BeAg2PbSe4 (I-4)

This crystal was built from BeAg2SnSe4 (I-4) by replacing Sn by Pb.

Method
VASP relaxed the cell in r2SCAN, with PBE PAW potentials (Be, Se, Ag, Pb_d), a 500 eV cutoff, Gaussian smearing of 0.1 eV. That geometry also served for the hybrid HSE06 (VASP). A copy was also relaxed with PBEsol (VASP).

Computing times, on virtual CPUs of a shared Intel Xeon server
Method | k-points | One run
r2SCAN (VASP) | 8×8×8 | not given
r2SCAN (GPAW) | 8×8×8 | 7.6 min on 8 CPUs
PBEsol (VASP) | 8×8×8 | not given
r2SCAN-L (VASP) | 8×8×8 | not given
HSE06 (VASP) | 8×8×8 | not given
One run is the wall time to compute the 8-atom cell from scratch, at fixed geometry with those k-points, plus any analysis of its bands, orbitals and charges, which differs between methods. HSE06 (VASP) takes its exact exchange from every second k-point along each axis.

Spin-orbit coupling is left out of the properties listed below, though the crystal holds Pb.

Structure
The crystal is tetragonal (I-4). Its primitive cell in JSON:
{"lattice_angstrom": [[-2.9985, 2.9985, 5.6205], [2.9985, -2.9985, 5.6205], [2.9985, 2.9985, -5.6205]], "species": ["Be", "Se", "Se", "Se", "Se", "Ag", "Ag", "Pb"], "fractional": [[0.5, 0.5, 0.0], [0.3828, 0.826, 0.9918], [0.174, 0.1658, 0.5568], [0.8342, 0.391, 0.0082], [0.609, 0.6172, 0.4432], [0.0, 0.0, 0.0], [0.25, 0.75, 0.5], [0.75, 0.25, 0.5]]}

Be has 4 Se at 2.24 Å; Ag has 4 Se at 2.63 to 2.66 Å; Pb has 4 Se at 2.69 Å.

Stability
At 0 K, the machine-learned potential MACE-MPA-0 finds no imaginary vibration in a supercell of 64 atoms.

Properties
Property | Method and value
Band gap (eV) | r2SCAN gives 0.11, HSE06 gives 0.62, PBEsol gives 0.00
Formation energy (eV/atom) | r2SCAN gives −0.369, PBEsol gives −0.254
Volume per atom (Å³) | r2SCAN gives 25.27, PBEsol gives 24.55

The r2SCAN gap is so narrow that the bands may be crossed or inverted.